Triclinic Na2AlGaSSe3 from first principles

This crystal was modelled from Ag2Al2SSe3 (C2) by replacing 50% of the Al by Ga in an ordered pattern, then replacing Ag by Cu, then replacing Cu by Na.

How was it computed?
VASP relaxed the cell in HSE06, with PBE PAW potentials (Na_pv, Al, S, Ga_d, Se), a 520 eV cutoff, Gaussian smearing of 0.02 eV, 25% exact exchange screened at 0.2 1/Å, and energies, forces and stresses corrected to twice the k-points along each axis by r2SCAN's change. A copy was also relaxed with r2SCAN (VASP) and the machine-learned potential MACE-MPA-0.

Computing times, on virtual CPUs of a shared Intel Xeon server
Method | k-points | One run
HSE06 (VASP) | 3×3×3 | 6.3 min on 12 CPUs
r2SCAN (VASP) | 5×5×5 | 5.5 min on 4 CPUs
MS2 (VASP) | 5×5×5 | 12 min on 2 CPUs
TM (VASP) | 5×5×5 | 9.4 min on 2 CPUs
r2SCAN0 (VASP) | 3×3×3 | 4 min on 8 CPUs
HSE06+BSE (VASP) | 5×5×5 | 57 min on 16 CPUs
MACE-MPA-0 | n/a | under 1 s on 1 CPU
One run is the wall time to compute the 8-atom cell from scratch, at fixed geometry with those k-points, plus any analysis of its bands, orbitals and charges, which differs between methods. Semilocal runs correct the energies, forces and stresses of HSE06 (VASP) for a coarse k-mesh, and a single run's time leaves them out. The time of a method with +BSE in its name includes its semilocal bands and screening, but not the run whose gap it borrows.

The cell's proportions changed by 42% as it relaxed. The formation energy's elemental references include the S8 molecule. The HSE06 k-mesh is coarse, which can put its gap about 0.05 eV off.

Where are the atoms?
The crystal is triclinic (P1). Its primitive cell in POSCAR format:
Na2AlGaSSe3
1.0
5.7207 -3.2709 -0.5098
5.726 3.2839 -0.5104
-3.0263 -0.0029 5.7286
Ga Al S Se Na
1 1 1 3 2
Direct
0.6384 0.6072 0.3784
0.3948 0.3621 0.6217
0.6926 0.3046 0.4993
0.3236 0.6705 0.9971
0.5163 0.9879 0.6934
0.018 0.4868 0.3097
0.1155 0.1129 0.8584
0.8835 0.8853 0.1418

What is known of its stability?
At 0 K, MACE-MPA-0 finds a vibration that is very soft or unstable.

What does the calculation predict?
Property | HSE06 | r2SCAN | MACE-MPA-0
Band gap (eV) | 3.48 | 3.06 | n/a
Formation energy (eV/atom) | −1.117 | −1.165 | −0.991
Volume per atom (Å³) | 25.60 | 25.23 | 25.90
Bulk modulus (GPa) | n/a | n/a | 30

In HSE06 the gap is direct; the valence edge is mainly Se p. r2SCAN0 typically makes a semiconductor's gap 0.7 eV too wide. The hybrid r2SCAN0 in the program VASP disagrees on the band gap, giving 4.48 eV. Excitons were added by the Bethe-Salpeter equation (HSE06+BSE, in VASP), on r2SCAN bands moved rigidly to the gap of HSE06. The equation's k-mesh and limited bands can put its refractive index 5% off, or 10% near the absorption edge. HSE06's gap is often 1 to 3 eV too narrow in a wide-gap crystal, and about 1 eV in a thin film, which puts the excitons too low by as much, and an index up to 15% too high. In HSE06+BSE, the mean refractive index at 589 nm is 2.50.